Relaxed structures: MgZn5O6

In MgZn5O6, one Zn atom in 15 (site 4 of 5) was replaced by Al or Ga. All runs used one cell of 36 atoms, in which the atoms and the lattice relaxed.

Al substituting for Zn (site 4 of 5) in MgZn5O6 (Cm), 1 in 15, relaxed in PBEsol:
36
Lattice="1.9332 0 -7.3938 5.9059 -4.86 0.0067 -5.9059 -4.86 -0.0067" pbc="T T T"
O 4.566 -6.485 -6.68
O 4.566 -3.235 -6.68
O -1.507 -4.86 -6.606
O 1.807 -4.86 -6.269
O 1.908 -8.235 -6.231
O 1.908 -1.485 -6.231
Al -3.097 -4.86 -5.759
Zn 2.821 -6.474 -5.747
Zn 2.821 -3.246 -5.747
Zn 0.083 -8.102 -5.332
Zn 0.079 -4.86 -5.329
Zn 0.083 -1.618 -5.332
O -0.05 -6.483 -4.226
O 5.859 -4.86 -4.216
O -0.05 -3.237 -4.226
O -2.774 -4.86 -3.988
O 3.149 -6.489 -3.816
O 3.149 -3.231 -3.816
Mg -1.792 -6.481 -3.287
Mg 4.107 -4.86 -3.282
Mg -1.792 -3.239 -3.287
Zn 1.404 -6.478 -2.893
Zn -4.527 -4.86 -2.895
Zn 1.404 -3.242 -2.893
O 1.328 -8.11 -1.769
O 1.329 -4.86 -1.769
O 1.328 -1.61 -1.769
O -1.429 -6.471 -1.34
O 4.497 -4.86 -1.344
O -1.429 -3.249 -1.34
Zn -0.426 -8.099 -0.829
Zn -0.401 -4.86 -0.826
Zn -0.426 -1.621 -0.829
Zn -3.164 -6.481 -0.402
Zn 2.755 -4.86 -0.404
Zn -3.164 -3.239 -0.402

Ga substituting for Zn (site 4 of 5) in MgZn5O6 (Cm), 1 in 15, relaxed in PBEsol:
36
Lattice="1.9392 0 -7.411 5.9198 -4.8713 0.0056 -5.9198 -4.8713 -0.0056" pbc="T T T"
O 4.574 -6.497 -6.698
O -1.439 -4.871 -6.657
O 4.574 -3.246 -6.698
O 1.873 -8.191 -6.264
O 1.819 -4.871 -6.288
O 1.873 -1.552 -6.264
Zn 2.833 -6.477 -5.758
Ga -3.106 -4.871 -5.774
Zn 2.833 -3.266 -5.758
Zn 0.068 -8.117 -5.337
Zn 0.099 -4.871 -5.334
Zn 0.068 -1.626 -5.337
O -0.048 -6.495 -4.231
O 5.876 -4.871 -4.226
O -0.048 -3.247 -4.231
O -2.776 -4.871 -3.921
O 3.16 -6.501 -3.824
O 3.16 -3.241 -3.824
Mg -1.788 -6.503 -3.289
Mg 4.12 -4.871 -3.29
Mg -1.788 -3.24 -3.289
Zn 1.411 -6.492 -2.899
Zn -4.544 -4.871 -2.888
Zn 1.411 -3.251 -2.899
O 1.326 -8.122 -1.771
O 1.33 -4.871 -1.773
O 1.326 -1.62 -1.771
O 4.506 -4.871 -1.351
O -1.428 -6.486 -1.347
O -1.428 -3.257 -1.347
Zn -0.431 -8.114 -0.842
Zn -0.406 -4.871 -0.828
Zn -0.431 -1.628 -0.842
Zn -3.166 -6.509 -0.414
Zn 2.762 -4.871 -0.408
Zn -3.166 -3.234 -0.414
